Relaxed structures: TaNbC2

Biaxial strain was applied to TaNbC2 in the (0001) plane. Positive strain is tensile. The atoms and the rest of the lattice relaxed, so that the only stress is the imposed one.

TaNbC2 (P-6m2), -0.8% biaxial strain in the (0001) plane, relaxed in LDA:
{"group": "P-6m2", "cell": {"a": 3.632, "c": 4.376}, "sites": [["C", "1c", "1/3", "2/3", 0], ["C", "1f", "2/3", "1/3", 0.5], ["Nb", "1e", "2/3", "1/3", 0], ["Ta", "1d", "1/3", "2/3", 0.5]]}

TaNbC2 (P-6m2), +0.8% biaxial strain in the (0001) plane, relaxed in LDA:
{"group": "P-6m2", "cell": {"a": 3.691, "c": 4.355}, "sites": [["C", "1c", "1/3", "2/3", 0], ["C", "1f", "2/3", "1/3", 0.5], ["Nb", "1e", "2/3", "1/3", 0], ["Ta", "1d", "1/3", "2/3", 0.5]]}

TaNbC2 (P-6m2), +1.6% biaxial strain in the (0001) plane, relaxed in LDA:
{"group": "P-6m2", "cell": {"a": 3.72, "c": 4.345}, "sites": [["C", "1c", "1/3", "2/3", 0], ["C", "1f", "2/3", "1/3", 0.5], ["Nb", "1e", "2/3", "1/3", 0], ["Ta", "1d", "1/3", "2/3", 0.5]]}

TaNbC2 (P-6m2), +1.6% biaxial strain in the (0001) plane, other dimensions held, relaxed in LDA:
{"group": "P-6m2", "cell": {"a": 3.72, "c": 4.366}, "sites": [["C", "1c", "1/3", "2/3", 0], ["C", "1f", "2/3", "1/3", 0.5], ["Nb", "1e", "2/3", "1/3", 0], ["Ta", "1d", "1/3", "2/3", 0.5]]}
